Relaxed structures: Ta2O5

Biaxial strain was applied to Ta2O5 in the (010) plane. Positive strain is tensile. The atoms and the rest of the lattice relaxed, so that the only stress is the imposed one.

Ta2O5 (C2/m), -0.75% biaxial strain in the (010) plane, relaxed in HSE06 (VASP):
{"group": "C2/m", "cell": {"a": 8.544, "b": 6.721, "c": 5.839, "beta": 131.7}, "sites": [["O", "2b", 0, 0.5, 0], ["O", "4f", 0.25, 0.25, 0.5], ["O", "4i", 0.0925, 0, 0.7784], ["Ta", "4i", 0.2191, 0, 0.617]]}

Ta2O5 (C2/m), -0.75% biaxial strain in the (010) plane, relaxed in PBEsol (VASP):
{"group": "C2/m", "cell": {"a": 8.492, "b": 6.77, "c": 5.749, "beta": 131.18}, "sites": [["O", "2b", 0, 0.5, 0], ["O", "4f", 0.25, 0.25, 0.5], ["O", "4i", 0.0918, 0, 0.7836], ["Ta", "4i", 0.2183, 0, 0.6158]]}

Ta2O5 (C2/m), -0.75% biaxial strain in the (010) plane, relaxed in r2SCAN (VASP) (doubtful: it relaxed to a cell whose proportions differ from the given one's by over 8%):
{"group": "C2/m", "cell": {"a": 8.371, "b": 6.846, "c": 5.506, "beta": 129.74}, "sites": [["O", "2b", 0, 0.5, 0], ["O", "4f", 0.25, 0.25, 0.5], ["O", "4i", 0.0904, 0, 0.7918], ["Ta", "4i", 0.2194, 0, 0.6169]]}

Ta2O5 (C2/m), -1.5% biaxial strain in the (010) plane, relaxed in HSE06 (VASP):
{"group": "C2/m", "cell": {"a": 8.48, "b": 6.766, "c": 5.795, "beta": 131.7}, "sites": [["O", "2b", 0, 0.5, 0], ["O", "4f", 0.25, 0.25, 0.5], ["O", "4i", 0.0941, 0, 0.7813], ["Ta", "4i", 0.2186, 0, 0.6139]]}

Ta2O5 (C2/m), -1.5% biaxial strain in the (010) plane, relaxed in PBEsol (VASP):
{"group": "C2/m", "cell": {"a": 8.428, "b": 6.814, "c": 5.705, "beta": 131.18}, "sites": [["O", "2b", 0, 0.5, 0], ["O", "4f", 0.25, 0.25, 0.5], ["O", "4i", 0.0936, 0, 0.7867], ["Ta", "4i", 0.2178, 0, 0.6126]]}

Ta2O5 (C2/m), -1.5% biaxial strain in the (010) plane, relaxed in r2SCAN (VASP):
{"group": "C2/m", "cell": {"a": 8.308, "b": 6.889, "c": 5.464, "beta": 129.74}, "sites": [["O", "2b", 0, 0.5, 0], ["O", "4f", 0.25, 0.25, 0.5], ["O", "4i", 0.0921, 0, 0.7948], ["Ta", "4i", 0.2189, 0, 0.6135]]}

Ta2O5 (C2/m), -2.25% biaxial strain in the (010) plane, relaxed in HSE06 (VASP):
{"group": "C2/m", "cell": {"a": 8.415, "b": 6.81, "c": 5.751, "beta": 131.7}, "sites": [["O", "2b", 0, 0.5, 0], ["O", "4f", 0.25, 0.25, 0.5], ["O", "4i", 0.0958, 0, 0.7843], ["Ta", "4i", 0.2182, 0, 0.6108]]}

Ta2O5 (C2/m), -2.25% biaxial strain in the (010) plane, relaxed in PBEsol (VASP):
{"group": "C2/m", "cell": {"a": 8.363, "b": 6.858, "c": 5.662, "beta": 131.18}, "sites": [["O", "2b", 0, 0.5, 0], ["O", "4f", 0.25, 0.25, 0.5], ["O", "4i", 0.0954, 0, 0.7898], ["Ta", "4i", 0.2174, 0, 0.6094]]}

Ta2O5 (C2/m), -2.25% biaxial strain in the (010) plane, relaxed in r2SCAN (VASP):
{"group": "C2/m", "cell": {"a": 8.244, "b": 6.932, "c": 5.423, "beta": 129.74}, "sites": [["O", "2b", 0, 0.5, 0], ["O", "4f", 0.25, 0.25, 0.5], ["O", "4i", 0.0939, 0, 0.7979], ["Ta", "4i", 0.2184, 0, 0.61]]}

Ta2O5 (C2/m), -2.25% biaxial strain in the (010) plane, other dimensions held, relaxed in HSE06 (VASP):
{"group": "C2/m", "cell": {"a": 8.415, "b": 6.677, "c": 5.751, "beta": 131.7}, "sites": [["O", "2b", 0, 0.5, 0], ["O", "4f", 0.25, 0.25, 0.5], ["O", "4i", 0.094, 0, 0.7857], ["Ta", "4i", 0.2179, 0, 0.615]]}

Ta2O5 (C2/m), -2.25% biaxial strain in the (010) plane, other dimensions held, relaxed in PBEsol (VASP):
{"group": "C2/m", "cell": {"a": 8.363, "b": 6.726, "c": 5.662, "beta": 131.18}, "sites": [["O", "2b", 0, 0.5, 0], ["O", "4f", 0.25, 0.25, 0.5], ["O", "4i", 0.0936, 0, 0.7913], ["Ta", "4i", 0.2171, 0, 0.6138]]}

Ta2O5 (C2/m), -2.25% biaxial strain in the (010) plane, other dimensions held, relaxed in r2SCAN (VASP) (doubtful: it relaxed to a cell whose proportions differ from the given one's by over 8%):
{"group": "C2/m", "cell": {"a": 8.244, "b": 6.803, "c": 5.423, "beta": 129.74}, "sites": [["O", "2b", 0, 0.5, 0], ["O", "4f", 0.25, 0.25, 0.5], ["O", "4i", 0.0919, 0, 0.7994], ["Ta", "4i", 0.2182, 0, 0.6146]]}
